Relaxed structures: BaCu2Sb2

Films of BaCu2Sb2 with (100) faces were cut to different thicknesses. Each has the bulk's composition, and bare surfaces. The in-plane lattice was held at the bulk's, and all atoms relaxed.

The (100) surface of BaCu2Sb2 (P4/nmm), 4.6 Å film, relaxed in r2SCAN:
10
Lattice="4.6871 0 0 0 10.7408 0 0 0 15.3147" pbc="T T F"
Sb 2.344 5.193 6.238
Ba 0 7.867 6.393
Sb 0 1.512 6.494
Cu 0 4.147 6.772
Cu 2.344 0.306 7.045
Cu 0 10.435 8.269
Cu 2.344 6.594 8.542
Sb 2.344 9.229 8.821
Ba 2.344 2.874 8.921
Sb 0 5.548 9.077

The (100) surface of BaCu2Sb2 (P4/nmm), 4.6 Å film, relaxed in PBEsol:
10
Lattice="4.6293 0 0 0 10.5861 0 0 0 15.3147" pbc="T T F"
Sb 2.315 5.131 6.257
Ba 0 7.762 6.429
Sb 0 1.491 6.473
Cu 0 4.079 6.772
Cu 2.315 0.292 7.042
Cu 0 10.295 8.273
Cu 2.315 6.507 8.543
Sb 2.315 9.095 8.842
Ba 2.315 2.824 8.886
Sb 0 5.455 9.058

The (100) surface of BaCu2Sb2 (P4/nmm), 6.9 Å film, relaxed in r2SCAN:
15
Lattice="4.6871 0 0 0 10.7408 0 0 0 17.6293" pbc="T T F"
Sb 0 1.289 6.381
Sb 2.344 5.344 6.36
Ba 0 8.132 6.416
Cu 0 3.95 6.594
Cu 2.344 0.214 6.91
Cu 0 0.073 8.815
Ba 2.344 2.718 8.815
Sb 0 5.392 8.815
Cu 2.344 6.576 8.815
Sb 2.344 9.234 8.815
Cu 2.344 0.214 10.719
Cu 0 3.95 11.035
Sb 0 1.289 11.248
Ba 0 8.132 11.213
Sb 2.344 5.344 11.269

The (100) surface of BaCu2Sb2 (P4/nmm), 6.9 Å film, relaxed in PBEsol:
15
Lattice="4.6293 0 0 0 10.5861 0 0 0 17.6293" pbc="T T F"
Sb 0 1.277 6.396
Sb 2.315 5.267 6.388
Ba 0 8.017 6.456
Cu 0 3.893 6.612
Cu 2.315 0.201 6.903
Cu 0 0.066 8.815
Ba 2.315 2.669 8.815
Sb 0 5.31 8.815
Cu 2.315 6.499 8.815
Sb 2.315 9.107 8.815
Cu 2.315 0.201 10.727
Cu 0 3.893 11.018
Sb 0 1.277 11.233
Sb 2.315 5.267 11.241
Ba 0 8.017 11.174

The (100) surface of BaCu2Sb2 (P4/nmm), 9.3 Å film, relaxed in r2SCAN:
20
Lattice="4.6871 0 0 0 10.7408 0 0 0 19.944" pbc="T T F"
Sb 2.344 5.3 6.305
Sb 0 1.294 6.372
Ba 0 8.163 6.453
Cu 0 3.969 6.567
Cu 2.344 0.21 6.867
Cu 0 0.029 8.727
Cu 2.344 6.664 8.659
Ba 2.344 2.678 8.77
Sb 0 5.392 8.784
Sb 2.344 9.327 8.857
Sb 0 1.414 11.087
Sb 2.344 5.348 11.16
Ba 0 8.063 11.174
Cu 2.344 10.711 11.217
Cu 0 4.077 11.285
Cu 0 10.531 13.077
Cu 2.344 6.772 13.377
Ba 2.344 2.578 13.491
Sb 0 5.441 13.639
Sb 2.344 9.447 13.572

The (100) surface of BaCu2Sb2 (P4/nmm), 9.3 Å film, relaxed in PBEsol:
20
Lattice="4.6293 0 0 0 10.5861 0 0 0 19.944" pbc="T T F"
Sb 0 1.285 6.395
Sb 2.315 5.237 6.356
Ba 0 8.053 6.513
Cu 0 3.913 6.595
Cu 2.315 0.195 6.894
Cu 0 0.031 8.73
Cu 2.315 6.584 8.692
Ba 2.315 2.638 8.78
Sb 0 5.312 8.802
Sb 2.315 9.198 8.895
Sb 0 1.388 11.049
Sb 2.315 5.274 11.142
Ba 0 7.948 11.164
Cu 2.315 10.555 11.214
Cu 0 4.002 11.252
Cu 0 10.392 13.05
Cu 2.315 6.673 13.349
Ba 2.315 2.533 13.431
Sb 2.315 9.301 13.549
Sb 0 5.349 13.588
